Orthorhombic TaTiNb5Pd from first principles

TaTiNb5Pd was derived from Ta2Nb5Pd (I4/mmm) by replacing 50% of the Ta by Ti in an ordered pattern.

How was it computed?
The geometry is from r2SCAN (VASP, 450 eV cutoff) under symmetry constraints. Values from PBEsol (VASP), the machine-learned potential PET-MAD-S 1.6 and BEEF-vdW (VASP) follow a separate relaxation.

Computing times, on virtual CPUs of a shared Intel Xeon server
Method | k-points | One run
r2SCAN (VASP) | 8×8×8 | not given
r2SCAN (GPAW) | 8×8×8 | 7.7 min on 8 CPUs
PBEsol (VASP) | 8×8×8 | not given
BEEF-vdW (VASP) | 8×8×8 | not given
PET-MAD-S 1.6 | n/a | under 1 s on 1 CPU
One run is the wall time to compute the 8-atom cell from scratch, at fixed geometry with those k-points, plus any analysis of its bands, orbitals and charges, which differs between methods.

BEEF-vdW is a GGA with nonlocal correlation for dispersion forces, fitted with surface chemistry in mind. The density of states is a broadened average over interpolated bands, and can be 20% or more from the value at the Fermi level itself.

What does the calculation predict?
Property | Method and value
Formation energy (eV/atom) | r2SCAN gives −0.041, PBEsol gives −0.060, PET-MAD-S 1.6 gives −0.043, BEEF-vdW gives −0.032
Volume per atom (Å³) | r2SCAN gives 17.32, PBEsol gives 16.84, PET-MAD-S 1.6 gives 17.44, BEEF-vdW gives 17.60
Bulk modulus (GPa) | PET-MAD-S 1.6 gives 142
Density of states at E_F (states/eV per atom) | r2SCAN gives 1.26, PBEsol gives 1.25, BEEF-vdW gives 1.37

It has no band gap in r2SCAN.

What is known of its stability?
At 0 K, PET-MAD-S 1.6 finds no imaginary vibration in a supercell of 64 atoms.

Where are the atoms?
The crystal is orthorhombic (Immm). Its primitive cell in extended XYZ format, in Å:
8
Lattice="-3.2385 3.2864 -3.2551 3.2385 3.2864 3.2551 3.2385 -3.2864 -3.2551" pbc="T T T"
Nb 0 0 0
Nb -1.619 1.643 -1.628
Nb 1.619 1.643 1.628
Nb 1.619 1.643 -1.628
Nb 1.619 -1.643 -1.628
Pd 3.238 0 0
Ti 0 0 -3.255
Ta 0 3.286 0